Relaxed structures: Y3AlC

In Y3AlC, one C atom in 8 was replaced by B or N. All runs used one cell of 40 atoms, in which the atoms and the lattice relaxed.

Y3AlC (Pm-3m), relaxed in optPBE-vdW (VASP):
{"group": "Pm-3m", "cell": {"a": 4.892}, "sites": [["Al", "1a", 0, 0, 0], ["C", "1b", 0.5, 0.5, 0.5], ["Y", "3c", 0, 0.5, 0.5]]}

B substituting for C in Y3AlC (Pm-3m), 1 in 8, relaxed in r2SCAN (our DFT code):
{"group": "Pm-3m", "cell": {"a": 9.808}, "sites": [["Al", "8g", 0.2512, 0.2512, 0.2512], ["B", "1a", 0, 0, 0], ["C", "1b", 0.5, 0.5, 0.5], ["C", "3c", 0, 0.5, 0.5], ["C", "3d", 0, 0, 0.5], ["Y", "6e", 0, 0, 0.2535], ["Y", "6f", 0.2505, 0.5, 0.5], ["Y", "12h", 0, 0.2506, 0.5]]}

B substituting for C in Y3AlC (Pm-3m), 1 in 8, relaxed in PBEsol (our DFT code):
{"group": "Pm-3m", "cell": {"a": 9.699}, "sites": [["Al", "8g", 0.251, 0.251, 0.251], ["B", "1a", 0, 0, 0], ["C", "1b", 0.5, 0.5, 0.5], ["C", "3c", 0, 0.5, 0.5], ["C", "3d", 0, 0, 0.5], ["Y", "6e", 0, 0, 0.2541], ["Y", "6f", 0.2504, 0.5, 0.5], ["Y", "12h", 0, 0.2507, 0.5]]}

B substituting for C in Y3AlC (Pm-3m), 1 in 8, relaxed in optPBE-vdW (VASP):
{"group": "Pm-3m", "cell": {"a": 9.81}, "sites": [["Al", "8g", 0.2513, 0.2513, 0.2513], ["B", "1a", 0, 0, 0], ["C", "1b", 0.5, 0.5, 0.5], ["C", "3c", 0, 0.5, 0.5], ["C", "3d", 0, 0, 0.5], ["Y", "6e", 0, 0, 0.2537], ["Y", "6f", 0.2505, 0.5, 0.5], ["Y", "12h", 0, 0.2507, 0.5]]}

B substituting for C in Y3AlC (Pm-3m), 1 in 8, relaxed in r2SCAN+D3(BJ)-ATM (our DFT code):
{"group": "Pm-3m", "cell": {"a": 9.775}, "sites": [["Al", "8g", 0.2512, 0.2512, 0.2512], ["B", "1a", 0, 0, 0], ["C", "1b", 0.5, 0.5, 0.5], ["C", "3c", 0, 0.5, 0.5], ["C", "3d", 0, 0, 0.5], ["Y", "6e", 0, 0, 0.2535], ["Y", "6f", 0.2505, 0.5, 0.5], ["Y", "12h", 0, 0.2506, 0.5]]}

N substituting for C in Y3AlC (Pm-3m), 1 in 8, relaxed in r2SCAN (our DFT code):
{"group": "Pm-3m", "cell": {"a": 9.744}, "sites": [["Al", "8g", 0.2488, 0.2488, 0.2488], ["C", "1b", 0.5, 0.5, 0.5], ["C", "3c", 0, 0.5, 0.5], ["C", "3d", 0, 0, 0.5], ["N", "1a", 0, 0, 0], ["Y", "6e", 0, 0, 0.2493], ["Y", "6f", 0.2497, 0.5, 0.5], ["Y", "12h", 0, 0.2498, 0.5]]}

N substituting for C in Y3AlC (Pm-3m), 1 in 8, relaxed in PBEsol (our DFT code):
{"group": "Pm-3m", "cell": {"a": 9.649}, "sites": [["Al", "8g", 0.2489, 0.2489, 0.2489], ["C", "1b", 0.5, 0.5, 0.5], ["C", "3c", 0, 0.5, 0.5], ["C", "3d", 0, 0, 0.5], ["N", "1a", 0, 0, 0], ["Y", "6e", 0, 0, 0.2491], ["Y", "6f", 0.2497, 0.5, 0.5], ["Y", "12h", 0, 0.2498, 0.5]]}

N substituting for C in Y3AlC (Pm-3m), 1 in 8, relaxed in optPBE-vdW (VASP):
{"group": "Pm-3m", "cell": {"a": 9.754}, "sites": [["Al", "8g", 0.2488, 0.2488, 0.2488], ["C", "1b", 0.5, 0.5, 0.5], ["C", "3c", 0, 0.5, 0.5], ["C", "3d", 0, 0, 0.5], ["N", "1a", 0, 0, 0], ["Y", "6e", 0, 0, 0.2493], ["Y", "6f", 0.2497, 0.5, 0.5], ["Y", "12h", 0, 0.2498, 0.5]]}

N substituting for C in Y3AlC (Pm-3m), 1 in 8, relaxed in r2SCAN+D3(BJ)-ATM (our DFT code):
{"group": "Pm-3m", "cell": {"a": 9.714}, "sites": [["Al", "8g", 0.2488, 0.2488, 0.2488], ["C", "1b", 0.5, 0.5, 0.5], ["C", "3c", 0, 0.5, 0.5], ["C", "3d", 0, 0, 0.5], ["N", "1a", 0, 0, 0], ["Y", "6e", 0, 0, 0.2493], ["Y", "6f", 0.2497, 0.5, 0.5], ["Y", "12h", 0, 0.2498, 0.5]]}
